Relaxed structures: Hg3S2Cl2

The amount of Se in Hg3S2Cl2 was varied, by putting it in place of one Cl atom in cells of 28 and 14 atoms. In each cell the atoms and the lattice relaxed.

Hg3S2Cl2 (I213), relaxed in r2SCAN:
{"group": "I2_13", "cell": {"a": 9.051}, "sites": [["Cl", "8a", 0.239, 0.239, 0.239], ["Hg", "12b", 0, 0.25, 0.949], ["S", "8a", 0.0148, 0.4852, 0.5148]]}

Se substituting for Cl in Hg3S2Cl2 (I213), 12.5% Se, spin-polarized, relaxed in r2SCAN:
{"group": "R3", "cell": {"a": 12.961, "c": 15.395}, "sites": [["Cl", "3a", 0, 0, 0.7654], ["Cl", "9b", 0.1609, 0.8159, 0.0811], ["Cl", "9b", 0.1622, 0.8194, 0.5809], ["Hg", "9b", 0.0121, 0.7846, 0.7342], ["Hg", "9b", 0.0171, 0.7933, 0.2292], ["Hg", "9b", 0.0676, 0.1833, 0.9398], ["Hg", "9b", 0.071, 0.1865, 0.437], ["S", "3a", 0, 0, 0.0225], ["S", "3a", 0, 0, 0.5144], ["S", "9b", 0.1528, 0.3338, 0.8287], ["S", "9b", 0.1564, 0.3415, 0.3282], ["Se", "3a", 0, 0, 0.2205]]}

Se substituting for Cl in Hg3S2Cl2 (I213), 12.5% Se, spin-polarized, relaxed in PBE:
{"group": "R3", "cell": {"a": 13.172, "c": 15.681}, "sites": [["Cl", "3a", 0, 0, 0.7608], ["Cl", "9b", 0.1641, 0.8226, 0.0829], ["Cl", "9b", 0.1659, 0.8264, 0.5832], ["Hg", "9b", 0.0121, 0.7839, 0.7341], ["Hg", "9b", 0.0207, 0.8002, 0.2268], ["Hg", "9b", 0.0697, 0.1855, 0.9404], ["Hg", "9b", 0.0733, 0.1867, 0.4396], ["S", "3a", 0, 0, 0.0184], ["S", "3a", 0, 0, 0.5141], ["S", "9b", 0.0003, 0.4899, 0.4966], ["S", "9b", 0.1576, 0.3377, 0.3302], ["Se", "3a", 0, 0, 0.2055]]}

Se substituting for Cl in Hg3S2Cl2 (I213), 25% Se, spin-polarized, relaxed in r2SCAN:
{"group": "R3", "cell": {"a": 12.82, "c": 7.766}, "sites": [["Cl", "9b", 0.1564, 0.3422, 0.8374], ["Hg", "9b", 0.0178, 0.2219, 0.5441], ["Hg", "9b", 0.0711, 0.8865, 0.1264], ["S", "3a", 0, 0, 0.9608], ["S", "9b", 0.1533, 0.814, 0.3449], ["Se", "3a", 0, 0, 0.4809]]}

Se substituting for Cl in Hg3S2Cl2 (I213), 25% Se, spin-polarized, relaxed in PBE:
{"group": "R3", "cell": {"a": 13.063, "c": 7.905}, "sites": [["Cl", "9b", 0.1592, 0.3379, 0.8326], ["Hg", "9b", 0.0203, 0.2217, 0.5485], ["Hg", "9b", 0.0769, 0.8918, 0.1252], ["S", "3a", 0, 0, 0.9668], ["S", "9b", 0.1561, 0.8193, 0.341], ["Se", "3a", 0, 0, 0.4912]]}
